Relaxed structures from a DFT study of Mo on Li's site in LiNbO3 (R3c)

They can include metastable forms and reference structures, such as a clean host or a free molecule. Learned potentials proposed many of the starting structures, and made any amorphous part.

A periodic cell (Li37MoNb38O114, atomic moments summing to 0.9 μB), relaxed in r2SCAN:
190
Lattice="7.7065 10.3818 4.6279 12.8441 -1.4831 -4.6279 -5.1376 11.8649 -4.6279" pbc="T T T"
Mo 7.717 10.524 -8.94
O 8.463 8.967 -7.728
O 6.09 10.36 -7.571
O 8.511 11.84 -7.511
Li 5.108 8.833 -6.899
Li 10.305 8.886 -6.931
Li 7.688 13.436 -6.846
Nb 2.641 10.419 -6.283
Nb 10.307 14.757 -6.267
Nb 10.316 5.946 -6.242
Nb 7.672 10.393 -6.155
O 12.171 3.037 -5.383
O 9.308 4.584 -5.375
O 6.833 5.749 -5.373
O 11.983 5.772 -5.374
O 4.473 7.459 -5.366
O 9.604 7.477 -5.371
O 1.567 9.05 -5.383
O 11.85 9.021 -5.382
O -0.902 10.233 -5.367
O 1.909 11.939 -5.371
O 12.164 11.931 -5.372
O 4.158 13.474 -5.364
O 6.819 14.641 -5.366
O 11.982 14.641 -5.375
O 9.638 16.373 -5.393
O 11.907 17.922 -5.36
O 6.742 8.961 -5.286
O 4.262 10.176 -5.33
O 9.392 10.196 -5.34
O 6.964 11.903 -5.263
O 9.268 13.475 -5.326
Li 7.749 16.3 -4.656
Li 10.288 2.978 -4.634
Li 7.733 7.394 -4.602
Li 12.854 7.432 -4.622
Li 2.579 7.456 -4.648
Li 0.004 11.884 -4.636
Li 5.11 11.862 -4.591
Li 10.275 11.863 -4.631
Li 12.844 16.29 -4.639
Nb 10.409 -0.012 -3.991
Nb 0.045 8.906 -3.956
Nb -2.675 13.289 -4.006
Nb 15.423 17.727 -3.967
Nb 10.276 17.761 -3.954
Nb 7.723 4.45 -3.929
Nb 12.866 4.46 -3.922
Nb 5.169 8.885 -3.902
Nb 10.275 8.908 -3.921
Nb 2.559 13.344 -3.941
Nb 7.702 13.347 -3.895
Nb 12.855 13.345 -3.926
O 11 1.527 -3.05
O 3.58 3.094 -3.06
O 8.726 3.081 -3.064
O 6.056 4.274 -3.055
O 11.181 4.277 -3.061
O 8.407 5.994 -3.055
O 13.547 6.005 -3.056
O 1.018 7.546 -3.056
O 11.289 7.543 -3.058
O -1.656 8.707 -3.078
O 13.749 8.734 -3.052
O 0.679 10.461 -3.062
O 16.114 10.45 -3.057
O -1.632 12.001 -3.066
O 3.567 11.998 -3.052
O 13.848 11.987 -3.058
O 0.887 13.18 -3.064
O 11.175 13.175 -3.055
O -1.952 14.925 -3.065
O 13.554 14.888 -3.059
O 6.136 16.432 -3.055
O 11.298 16.423 -3.061
O 16.406 16.429 -3.056
O 3.48 17.622 -3.066
O 8.603 17.602 -3.071
O 13.766 17.617 -3.054
O 8.642 -0.244 -3.048
O 5.832 1.544 -3.05
O 13.823 3.108 -3.031
O 3.281 5.983 -3.044
O 6.134 7.507 -3.017
O 3.471 8.705 -3.043
O 8.609 8.718 -3.038
O 5.822 10.432 -3.019
O 10.975 10.444 -3.049
O 8.701 11.988 -3.034
O 6.021 13.193 -3.017
O 16.318 13.18 -3.042
O 3.253 14.901 -3.049
O 8.398 14.896 -3.037
O 0.999 16.443 -3.044
O 10.954 19.295 -3.044
Li 7.75 1.447 -2.358
Li -0.051 14.829 -2.36
Li 5.166 5.916 -2.291
Li 10.293 5.943 -2.333
Li 15.416 5.911 -2.305
Li 0.018 5.982 -2.327
Li 2.574 10.384 -2.327
Li 7.716 10.381 -2.299
Li 12.859 10.392 -2.311
Li 5.14 14.838 -2.306
Li 10.284 14.832 -2.334
Li 15.426 14.817 -2.287
Li 7.769 19.274 -2.319
Nb 0.081 3.067 -1.7
Nb 5.179 20.696 -1.686
Nb 5.148 2.956 -1.6
Nb 10.283 2.954 -1.628
Nb 2.591 7.422 -1.607
Nb 7.716 7.41 -1.602
Nb 12.863 7.421 -1.614
Nb 17.974 7.415 -1.649
Nb -0.018 11.871 -1.629
Nb 5.141 11.879 -1.604
Nb 10.3 11.871 -1.613
Nb 15.441 11.866 -1.602
Nb 2.581 16.293 -1.637
Nb 7.725 16.319 -1.614
Nb 12.866 16.314 -1.624
O 1.736 2.833 -0.802
O 17.337 8.976 -0.775
O 9.299 10.505 -0.752
O 1.896 17.895 -0.764
O 7.034 17.871 -0.759
O 4.15 19.387 -0.777
O 4.158 1.618 -0.721
O 6.834 2.802 -0.735
O 4.486 4.522 -0.739
O 9.605 4.506 -0.744
O 1.595 6.048 -0.742
O 6.74 6.049 -0.719
O 11.874 6.051 -0.744
O 4.266 7.25 -0.724
O 9.406 7.234 -0.746
O 14.545 7.243 -0.748
O 1.9 8.956 -0.729
O 7.037 8.962 -0.747
O 12.172 8.962 -0.743
O 4.145 10.511 -0.734
O 14.433 10.503 -0.74
O 1.661 11.688 -0.738
O 6.821 11.696 -0.741
O 11.971 11.7 -0.74
O 17.095 11.696 -0.714
O 4.447 13.417 -0.727
O 9.607 13.414 -0.745
O 14.745 13.413 -0.742
O 11.872 14.94 -0.742
O 1.603 14.96 -0.73
O 6.718 14.966 -0.743
O 4.25 16.155 -0.742
O 9.405 16.151 -0.744
O 1.716 20.725 -0.702
Li 2.613 4.438 0.031
Li 7.715 4.45 -0.006
Li 5.16 8.918 -0.014
Li 10.286 8.902 -0.037
Li 15.464 8.914 0.025
Li 2.569 13.349 0.014
Li 12.878 13.342 0.01
Li 7.719 13.355 -0.044
Li 5.181 17.802 -0.002
Nb 5.145 5.942 0.705
Nb 10.286 5.903 0.673
Nb 2.571 10.402 0.692
Nb 7.731 10.389 0.69
Nb 12.868 10.379 0.696
Nb 5.14 14.844 0.697
Nb 10.335 14.846 0.671
O 8.708 9.002 1.536
O 8.421 11.939 1.542
O 8.607 14.69 1.535
O 3.481 5.769 1.574
O 5.857 7.487 1.587
O 10.987 7.47 1.559
O 3.576 9.034 1.586
O 13.844 9.022 1.571
O 6.054 10.214 1.556
O 11.178 10.206 1.563
O 6.15 13.486 1.556
O 5.834 16.384 1.566
Li 7.742 7.408 2.259
Li 5.166 11.878 2.275
Li 10.3 11.863 2.268
O 9.515 10.424 3.788
O 6.768 12.002 3.783

A periodic cell (Li37MoNb38O114, charge +2, atomic moments summing to 2.8 μB), relaxed in r2SCAN:
190
Lattice="7.7065 10.3818 4.6279 12.8441 -1.4831 -4.6279 -5.1376 11.8649 -4.6279" pbc="T T T"
Mo 7.707 10.382 -9.132
O 8.399 8.966 -7.744
O 6.135 10.49 -7.744
O 8.586 11.689 -7.743
Li 5.126 8.896 -6.952
Li 10.284 8.891 -6.952
Li 7.713 13.357 -6.949
Nb 10.293 5.933 -6.228
Nb 2.561 10.367 -6.228
Nb 7.706 10.381 -6.169
Nb 10.267 14.846 -6.228
O 12.156 3.029 -5.368
O 9.279 4.575 -5.363
O 6.813 5.749 -5.368
O 11.956 5.757 -5.355
O 4.457 7.475 -5.371
O 9.588 7.483 -5.382
O 1.575 9.014 -5.356
O 6.724 9.002 -5.367
O 11.848 9.021 -5.371
O -0.887 10.205 -5.367
O 4.254 10.202 -5.381
O 9.392 10.222 -5.366
O 1.891 11.923 -5.363
O 7.003 11.922 -5.368
O 12.165 11.925 -5.369
O 4.14 13.472 -5.369
O 9.276 13.461 -5.382
O 6.814 14.65 -5.369
O 11.948 14.649 -5.361
O 9.587 16.375 -5.356
O 11.849 17.911 -5.368
Li 10.276 2.99 -4.633
Li 2.569 7.413 -4.621
Li 7.711 7.403 -4.618
Li 12.847 7.418 -4.621
Li 0.019 11.854 -4.633
Li 5.125 11.868 -4.618
Li 10.285 11.876 -4.618
Li 7.704 16.316 -4.621
Li 12.825 16.305 -4.633
Nb 10.185 0.075 -3.968
Nb -2.459 13.389 -3.967
Nb 15.393 17.682 -3.967
Nb 12.852 4.449 -3.916
Nb 7.718 4.452 -3.93
Nb -0.004 8.892 -3.917
Nb 5.125 8.896 -3.918
Nb 10.284 8.889 -3.918
Nb 2.566 13.337 -3.93
Nb 7.71 13.36 -3.918
Nb 12.835 13.356 -3.929
Nb 10.271 17.804 -3.916
O 5.819 1.542 -3.053
O 10.966 1.531 -3.056
O 3.557 3.087 -3.054
O 8.703 3.081 -3.059
O 13.85 3.078 -3.056
O 6.026 4.268 -3.053
O 11.17 4.261 -3.052
O 3.253 5.99 -3.053
O 8.391 5.987 -3.053
O 6.128 7.538 -3.055
O 11.271 7.528 -3.052
O -1.691 8.712 -3.057
O 3.452 8.72 -3.052
O 8.6 8.716 -3.06
O 13.736 8.719 -3.054
O 0.674 10.441 -3.052
O 5.818 10.439 -3.059
O 10.958 10.437 -3.055
O 16.099 10.435 -3.054
O -1.588 11.984 -3.058
O 3.558 11.986 -3.053
O 8.701 11.988 -3.059
O 13.84 11.983 -3.052
O 0.885 13.168 -3.059
O 6.032 13.17 -3.056
O 11.169 13.171 -3.054
O 16.305 13.166 -3.054
O 3.252 14.892 -3.052
O 8.395 14.895 -3.051
O 13.531 14.895 -3.058
O 0.995 16.436 -3.054
O 6.13 16.434 -3.053
O 11.274 16.442 -3.052
O 3.463 17.622 -3.054
O 13.74 17.629 -3.058
O 10.96 19.353 -3.056
O 8.581 -0.157 -3.049
O 13.53 5.987 -3.047
O 0.989 7.535 -3.047
O -1.855 14.893 -3.048
O 16.394 16.408 -3.048
O 8.599 17.621 -3.048
Li 7.692 1.497 -2.296
Li 5.139 5.94 -2.311
Li 10.277 5.93 -2.315
Li 15.399 5.921 -2.313
Li -0.002 5.951 -2.313
Li 2.566 10.381 -2.315
Li 7.707 10.381 -2.316
Li 12.837 10.378 -2.312
Li 0.02 14.837 -2.295
Li 5.144 14.826 -2.311
Li 10.277 14.834 -2.315
Li 15.408 14.81 -2.295
Li 7.724 19.273 -2.313
Nb 0.043 3.04 -1.669
Nb 17.896 7.416 -1.669
Nb 5.179 20.69 -1.67
Nb 5.156 2.993 -1.638
Nb 10.277 2.965 -1.612
Nb 2.566 7.415 -1.608
Nb 7.704 7.418 -1.613
Nb 12.846 7.413 -1.608
Nb -0.002 11.864 -1.612
Nb 5.141 11.865 -1.613
Nb 10.274 11.861 -1.613
Nb 15.381 11.868 -1.638
Nb 2.582 16.285 -1.638
Nb 7.707 16.317 -1.608
Nb 12.844 16.316 -1.612
O 1.863 0.04 -0.773
O 4.143 1.591 -0.751
O 17.292 8.964 -0.752
O 19.583 10.492 -0.774
O 1.874 17.862 -0.751
O 4.139 19.393 -0.752
O 1.671 20.614 -0.772
O 1.684 2.79 -0.749
O 6.807 2.79 -0.738
O 4.449 4.502 -0.739
O 9.586 4.506 -0.737
O 11.851 6.048 -0.741
O 1.568 6.051 -0.739
O 6.707 6.054 -0.741
O 4.239 7.235 -0.733
O 9.381 7.234 -0.738
O 14.526 7.232 -0.738
O 1.88 8.959 -0.741
O 7.023 8.959 -0.746
O 12.166 8.954 -0.735
O 4.141 10.505 -0.739
O 9.28 10.501 -0.745
O 14.427 10.501 -0.738
O 1.677 11.692 -0.736
O 6.815 11.686 -0.744
O 11.953 11.681 -0.74
O 17.1 11.694 -0.749
O 4.458 13.411 -0.741
O 9.595 13.407 -0.74
O 14.731 13.4 -0.739
O 11.854 14.947 -0.737
O 1.579 14.956 -0.739
O 6.713 14.958 -0.735
O 4.242 16.143 -0.737
O 9.386 16.139 -0.739
O 7.025 17.863 -0.74
Li 2.568 4.469 0.005
Li 7.698 4.453 -0.003
Li 5.14 8.901 -0.02
Li 10.273 8.9 -0.02
Li 15.398 8.889 0.005
Li 7.707 13.346 -0.021
Li 12.846 13.339 -0.003
Li 2.576 13.354 -0.003
Li 5.154 17.79 0.004
Nb 5.137 5.932 0.7
Nb 10.268 5.907 0.68
Nb 2.55 10.4 0.681
Nb 7.706 10.382 0.693
Nb 12.845 10.381 0.699
Nb 5.137 14.832 0.7
Nb 10.301 14.838 0.68
O 3.46 5.748 1.581
O 5.816 7.475 1.577
O 10.973 7.466 1.567
O 3.549 9.01 1.566
O 8.699 9.018 1.569
O 13.841 9.021 1.581
O 6.028 10.203 1.568
O 11.168 10.196 1.576
O 8.391 11.922 1.57
O 6.135 13.472 1.576
O 8.597 14.666 1.566
O 5.817 16.374 1.582
Li 7.708 7.425 2.273
Li 5.149 11.859 2.27
Li 10.271 11.859 2.269

A periodic cell (Li37MoNb38O114, charge +4, atomic moments summing to 0.9 μB), relaxed in r2SCAN:
190
Lattice="7.7065 10.3818 4.6279 12.8441 -1.4831 -4.6279 -5.1376 11.8649 -4.6279" pbc="T T T"
O 8.299 9.045 -7.844
O 6.172 10.524 -7.812
O 8.597 11.617 -7.823
Li 5.119 8.918 -6.981
Li 10.265 8.89 -6.973
Li 7.717 13.353 -6.971
Nb 10.295 5.94 -6.232
Nb 2.546 10.347 -6.224
Nb 7.691 10.378 -6.175
Nb 10.255 14.849 -6.233
O 12.158 2.987 -5.372
O 9.272 4.575 -5.374
O 6.808 5.747 -5.383
O 11.953 5.742 -5.363
O 4.451 7.473 -5.384
O 9.579 7.489 -5.401
O 1.562 9.004 -5.355
O 6.713 8.997 -5.396
O 11.843 9.017 -5.383
O -0.901 10.213 -5.37
O 4.253 10.2 -5.404
O 9.382 10.214 -5.404
O 1.888 11.918 -5.36
O 6.997 11.925 -5.399
O 12.171 11.92 -5.377
O 4.134 13.474 -5.379
O 9.269 13.452 -5.408
O 6.815 14.646 -5.389
O 11.944 14.638 -5.372
O 9.593 16.377 -5.357
O 11.876 17.925 -5.366
Li 10.284 2.99 -4.67
Li 0.035 11.835 -4.658
Li 12.798 16.287 -4.666
Mo 12.847 -1.414 -4.585
Li 2.558 7.418 -4.628
Li 7.706 7.404 -4.625
Li 12.842 7.409 -4.63
Li 5.121 11.866 -4.627
Li 10.279 11.869 -4.637
Li 7.708 16.314 -4.631
Nb 10.102 0.089 -3.973
Nb -2.387 13.405 -4.007
Nb 15.376 17.642 -4.025
Nb 7.737 4.448 -3.947
Nb 12.853 4.437 -3.923
Nb -0.015 8.891 -3.916
Nb 5.114 8.895 -3.927
Nb 10.282 8.883 -3.93
Nb 2.556 13.317 -3.94
Nb 7.709 13.36 -3.931
Nb 12.825 13.364 -3.942
Nb 10.269 17.809 -3.921
O 5.804 1.537 -3.065
O 10.967 1.517 -3.08
O 3.543 3.089 -3.07
O 8.697 3.07 -3.075
O 13.863 3.064 -3.075
O 11.165 4.248 -3.072
O 6.019 4.263 -3.066
O 3.258 5.994 -3.068
O 8.387 5.98 -3.063
O 13.523 5.973 -3.055
O 0.987 7.544 -3.051
O 6.128 7.543 -3.072
O 11.272 7.527 -3.062
O -1.707 8.708 -3.066
O 3.447 8.716 -3.058
O 8.596 8.715 -3.075
O 13.734 8.711 -3.061
O 0.672 10.442 -3.063
O 5.815 10.439 -3.077
O 10.948 10.438 -3.075
O 16.094 10.429 -3.07
O -1.59 11.971 -3.078
O 3.554 11.986 -3.059
O 8.7 11.987 -3.077
O 13.846 11.982 -3.055
O 0.88 13.172 -3.071
O 6.032 13.162 -3.072
O 11.171 13.173 -3.061
O 16.318 13.156 -3.056
O 3.25 14.896 -3.057
O 8.386 14.896 -3.063
O 13.537 14.896 -3.081
O 0.995 16.444 -3.06
O 6.13 16.431 -3.059
O 11.277 16.442 -3.07
O 3.467 17.626 -3.065
O 8.604 17.619 -3.053
O 13.731 17.642 -3.076
O 10.952 19.373 -3.073
O 8.545 -0.131 -3.029
O -1.843 14.882 -3.048
O 16.376 16.434 -3.043
Li 10.266 14.836 -2.364
Li 7.661 1.51 -2.278
Li 10.28 5.928 -2.346
Li 15.38 5.913 -2.329
Li -0.012 6.015 -2.328
Li 5.151 5.96 -2.318
Li 2.566 10.375 -2.334
Li 7.705 10.38 -2.338
Li 12.817 10.371 -2.324
Li 0.033 14.845 -2.286
Li 5.156 14.806 -2.32
Li 15.411 14.796 -2.3
Li 7.745 19.248 -2.331
Nb 0.132 3.149 -1.805
Nb 5.17 3.026 -1.673
Nb 17.871 7.415 -1.715
Nb 15.351 11.853 -1.664
Nb 2.604 16.254 -1.667
Nb 12.87 16.354 -1.654
Nb 5.211 20.615 -1.739
Nb 10.287 2.939 -1.638
Nb 2.565 7.411 -1.61
Nb 7.703 7.42 -1.626
Nb 12.841 7.408 -1.613
Nb -0.015 11.858 -1.625
Nb 5.143 11.858 -1.625
Nb 10.271 11.858 -1.628
Nb 7.704 16.315 -1.609
O 4.121 1.572 -0.793
O 1.667 2.76 -0.756
O 6.794 2.782 -0.752
O 9.581 4.494 -0.751
O 1.556 6.042 -0.761
O 11.85 6.041 -0.751
O 6.696 6.058 -0.754
O 9.379 7.226 -0.753
O 14.529 7.216 -0.759
O 7.022 8.961 -0.757
O 9.278 10.499 -0.76
O 6.821 11.681 -0.765
O 11.95 11.666 -0.752
O 17.13 11.658 -0.782
O 9.597 13.409 -0.752
O 14.745 13.389 -0.753
O 11.875 14.94 -0.762
O 9.391 16.142 -0.757
O 1.87 17.893 -0.783
O 7.024 17.867 -0.751
O 4.44 4.495 -0.739
O 4.237 7.235 -0.735
O 12.161 8.946 -0.734
O 1.881 8.951 -0.741
O 17.32 8.958 -0.745
O 4.14 10.502 -0.75
O 14.432 10.492 -0.735
O 1.676 11.688 -0.745
O 4.473 13.41 -0.744
O 1.582 14.966 -0.749
O 6.719 14.953 -0.728
O 4.239 16.144 -0.73
O 4.149 19.402 -0.74
Li 5.145 8.907 -0.064
Li 10.258 8.897 -0.076
Li 7.714 13.326 -0.112
Li 2.559 4.49 0
Li 7.676 4.451 -0.029
Li 15.367 8.856 -0.013
Li 12.869 13.308 -0.038
Li 2.585 13.358 -0.026
Li 5.175 17.778 0.002
Nb 10.249 5.852 0.635
Nb 10.4 14.857 0.598
Nb 5.138 5.935 0.698
Nb 2.528 10.415 0.652
Nb 7.706 10.376 0.676
Nb 12.831 10.374 0.699
Nb 5.143 14.819 0.701
O 8.616 14.72 1.548
O 3.461 5.745 1.576
O 5.828 7.481 1.582
O 10.974 7.45 1.552
O 3.552 9.019 1.576
O 8.699 9.016 1.551
O 13.833 9.018 1.581
O 6.031 10.216 1.554
O 11.153 10.204 1.593
O 8.392 11.931 1.551
O 6.139 13.448 1.605
O 5.805 16.375 1.576
Li 7.705 7.417 2.22
Li 5.107 11.863 2.205
Li 10.285 11.863 2.209
O 6.871 8.858 3.853
O 9.452 10.369 3.871
O 6.848 11.835 3.892

A periodic cell (Li15MoNb16O48, charge +1, atomic moments summing to 1.9 μB), relaxed in r2SCAN:
80
Lattice="-5.1376 -8.8986 0 -10.2753 0 0 -5.1376 -2.9662 -9.2559" pbc="T T T"
Li -12.878 -7.365 -9.251
Mo -5.114 -3.089 -8.981
Nb -17.887 -10.324 -8.572
Nb -12.899 -10.314 -8.579
Nb -10.263 -5.911 -8.554
Nb -15.441 -5.842 -8.63
O -14.528 -10.535 -7.674
O -9.378 -10.514 -7.7
O -12.149 -8.853 -7.679
O -17.261 -8.805 -7.673
O -14.371 -7.254 -7.702
O -9.255 -7.271 -7.695
O -11.929 -6.094 -7.677
O -6.808 -6.052 -7.697
O -9.598 -4.363 -7.677
O -6.752 -2.887 -7.689
O -11.852 -2.822 -7.666
O -14.611 -4.396 -7.53
Li -15.389 -8.829 -6.941
Li -10.281 -8.844 -6.948
Li -12.761 -4.44 -6.899
Li -7.739 -4.436 -6.928
Nb -12.92 -7.366 -6.283
Nb -7.696 -7.375 -6.252
Nb -5.101 -2.956 -6.167
Nb -10.273 -2.946 -6.225
O -16.099 -10.306 -5.373
O -10.987 -10.304 -5.357
O -13.855 -8.757 -5.381
O -8.705 -8.738 -5.397
O -16.306 -7.56 -5.369
O -11.18 -7.584 -5.391
O -8.388 -5.834 -5.369
O -11.272 -4.315 -5.356
O -8.599 -3.132 -5.353
O -13.516 -5.845 -5.339
O -6.109 -4.318 -5.312
O -13.712 -3.074 -5.281
Li -12.868 -10.353 -4.678
Li -7.701 -10.301 -4.659
Li -10.293 -5.928 -4.68
Li -15.392 -5.927 -4.62
Nb -10.329 -8.822 -3.995
Nb -15.414 -8.877 -3.934
Nb -7.703 -4.465 -3.931
Nb -12.823 -4.418 -3.911
O -6.834 -9.062 -3.096
O -14.733 -7.343 -3.052
O -9.598 -7.338 -3.069
O -7.013 -2.902 -3.051
O -9.281 -1.343 -3.066
O -4.168 -1.33 -3.089
O -11.967 -9.046 -3.039
O -11.843 -5.8 -3.034
O -6.731 -5.811 -3.014
O -9.381 -4.615 -3.039
O -4.238 -4.634 -3.025
O -12.136 -2.911 -3.017
Li -12.854 -7.379 -2.352
Li -7.725 -7.429 -2.368
Li -10.24 -2.904 -2.37
Li -5.136 -2.966 -2.345
Nb -7.659 -1.514 -1.675
Nb -2.698 -1.45 -1.704
Nb -10.277 -5.896 -1.641
Nb -5.121 -5.897 -1.619
O -8.407 -8.813 -0.76
O -8.725 -2.824 -0.791
O -3.587 -2.844 -0.768
O -11.199 -1.591 -0.837
O -13.562 -8.878 -0.7
O -6.05 -7.384 -0.714
O -11.274 -7.297 -0.743
O -13.727 -6.114 -0.742
O -8.575 -6.114 -0.748
O -10.956 -4.417 -0.706
O -5.84 -4.402 -0.722
O -6.023 -1.649 -0.74
Li -2.577 -4.405 -0.008
Li -5.137 -0.003 -0.003

A periodic cell (Li37MoNb38O114, charge +1, atomic moments summing to 1.9 μB), relaxed in r2SCAN:
190
Lattice="7.7065 10.3818 4.6279 12.8441 -1.4831 -4.6279 -5.1376 11.8649 -4.6279" pbc="T T T"
Mo 7.719 10.282 -8.979
O 6.069 10.461 -7.714
O 8.604 11.737 -7.718
O 8.508 8.919 -7.563
Li 5.107 8.896 -6.918
Li 10.343 8.897 -6.885
Li 7.706 13.377 -6.931
Nb 10.233 5.949 -6.253
Nb 2.56 10.372 -6.223
Nb 7.743 10.381 -6.198
Nb 10.259 14.856 -6.232
O 9.263 4.568 -5.364
O 11.935 5.729 -5.371
O 6.813 5.76 -5.361
O 4.457 7.487 -5.373
O 1.58 9.012 -5.36
O 11.857 9.029 -5.364
O -0.878 10.21 -5.368
O 4.247 10.213 -5.372
O 1.885 11.925 -5.363
O 12.169 11.928 -5.362
O 7.022 11.952 -5.365
O 4.14 13.473 -5.37
O 9.286 13.477 -5.372
O 6.812 14.666 -5.37
O 11.946 14.658 -5.359
O 9.584 16.386 -5.356
O 11.849 17.914 -5.367
O 12.151 2.989 -5.349
O 9.605 7.487 -5.343
O 6.716 9.027 -5.35
O 9.417 10.252 -5.311
Li 10.269 2.993 -4.633
Li 2.576 7.414 -4.619
Li 7.71 7.426 -4.622
Li 12.825 7.403 -4.636
Li 0.023 11.857 -4.627
Li 5.145 11.873 -4.627
Li 10.292 11.891 -4.601
Li 7.705 16.317 -4.613
Li 12.84 16.317 -4.626
Nb 10.192 0.063 -3.959
Nb -2.47 13.395 -3.96
Nb 15.39 17.821 -3.976
Nb 7.72 4.456 -3.929
Nb 12.833 4.466 -3.937
Nb 0.001 8.889 -3.914
Nb 5.142 8.904 -3.921
Nb 10.278 8.917 -3.906
Nb 2.575 13.343 -3.919
Nb 7.701 13.34 -3.926
Nb 12.838 13.367 -3.932
Nb 10.268 17.811 -3.917
O 3.562 3.089 -3.056
O 8.697 3.084 -3.056
O 13.848 3.097 -3.061
O 11.16 4.263 -3.052
O 3.254 5.992 -3.052
O 13.519 5.996 -3.052
O 0.995 7.529 -3.051
O 3.459 8.719 -3.052
O 0.684 10.443 -3.052
O 5.823 10.445 -3.051
O 16.094 10.435 -3.053
O -1.575 11.992 -3.05
O 3.562 11.983 -3.052
O 0.889 13.174 -3.057
O 3.257 14.887 -3.052
O 8.381 14.899 -3.053
O 13.53 14.905 -3.055
O 16.437 16.442 -3.059
O 11.271 16.45 -3.053
O 13.745 17.66 -3.055
O 10.956 19.363 -3.058
O 8.578 -0.145 -3.048
O 5.825 1.541 -3.043
O 10.96 1.528 -3.049
O 6.025 4.269 -3.048
O 8.391 5.992 -3.049
O 6.131 7.537 -3.047
O 11.277 7.545 -3.04
O -1.666 8.727 -3.037
O 8.603 8.726 -3.037
O 13.737 8.729 -3.046
O 10.98 10.447 -3.025
O 8.707 11.996 -3.041
O 13.844 11.993 -3.043
O 6.028 13.176 -3.046
O 11.175 13.176 -3.049
O 16.311 13.167 -3.046
O -1.847 14.897 -3.045
O 0.997 16.435 -3.047
O 6.123 16.435 -3.046
O 3.46 17.624 -3.044
O 8.598 17.626 -3.043
Li 7.693 1.501 -2.283
Li -0.008 5.946 -2.303
Li 5.137 5.943 -2.311
Li 10.28 5.941 -2.32
Li 15.383 5.921 -2.319
Li 2.574 10.378 -2.323
Li 7.709 10.388 -2.307
Li 12.844 10.389 -2.298
Li 0.028 14.841 -2.287
Li 5.138 14.825 -2.301
Li 10.272 14.839 -2.318
Li 15.425 14.856 -2.335
Li 7.726 19.269 -2.31
Nb 17.882 7.423 -1.677
Nb 5.184 20.706 -1.661
Nb 0.021 2.988 -1.637
Nb 5.155 2.995 -1.633
Nb 10.28 2.968 -1.611
Nb 2.571 7.419 -1.61
Nb 7.703 7.415 -1.606
Nb 12.837 7.418 -1.606
Nb -0.001 11.873 -1.615
Nb 5.142 11.865 -1.608
Nb 10.279 11.865 -1.603
Nb 15.383 11.876 -1.634
Nb 2.58 16.306 -1.606
Nb 7.705 16.309 -1.606
Nb 12.849 16.328 -1.615
O 4.137 1.592 -0.752
O 1.693 2.778 -0.757
O 17.278 8.968 -0.76
O 17.112 11.681 -0.753
O 4.143 19.4 -0.761
O 1.841 0.006 -0.711
O 6.806 2.792 -0.737
O 4.443 4.502 -0.735
O 9.584 4.511 -0.73
O 6.709 6.048 -0.735
O 1.565 6.053 -0.746
O 11.851 6.052 -0.732
O 4.243 7.233 -0.736
O 9.381 7.236 -0.733
O 14.525 7.238 -0.743
O 1.876 8.96 -0.741
O 7.021 8.957 -0.738
O 12.165 8.961 -0.723
O 19.635 10.416 -0.717
O 4.143 10.502 -0.74
O 9.285 10.507 -0.735
O 14.428 10.509 -0.73
O 1.686 11.696 -0.737
O 6.82 11.688 -0.74
O 11.958 11.692 -0.724
O 4.459 13.404 -0.73
O 9.598 13.414 -0.734
O 14.728 13.399 -0.731
O 1.577 14.945 -0.738
O 6.72 14.945 -0.724
O 11.856 14.966 -0.734
O 4.255 16.128 -0.733
O 9.382 16.14 -0.731
O 1.885 17.832 -0.713
O 7.02 17.859 -0.736
Li 7.697 4.449 0.014
Li 2.554 4.478 0.002
Li 5.138 8.902 -0.027
Li 10.27 8.903 -0.019
Li 15.389 8.89 0.006
Li 7.714 13.339 -0.005
Li 2.579 13.36 -0.002
Li 12.842 13.353 0.001
Li 5.128 17.793 0.024
Nb 5.137 5.927 0.707
Nb 10.263 5.91 0.691
Nb 2.541 10.405 0.677
Nb 7.701 10.378 0.703
Nb 12.844 10.387 0.708
Nb 5.148 14.829 0.71
Nb 10.287 14.837 0.692
O 3.458 5.756 1.579
O 5.812 7.474 1.573
O 10.97 7.472 1.574
O 3.547 9.008 1.56
O 8.702 9.021 1.571
O 13.838 9.024 1.582
O 6.018 10.212 1.562
O 11.165 10.213 1.593
O 8.397 11.914 1.577
O 6.135 13.454 1.597
O 8.603 14.645 1.595
O 5.828 16.36 1.584
Li 7.701 7.43 2.284
Li 5.126 11.855 2.271
Li 10.274 11.878 2.278
O 6.81 8.748 3.81
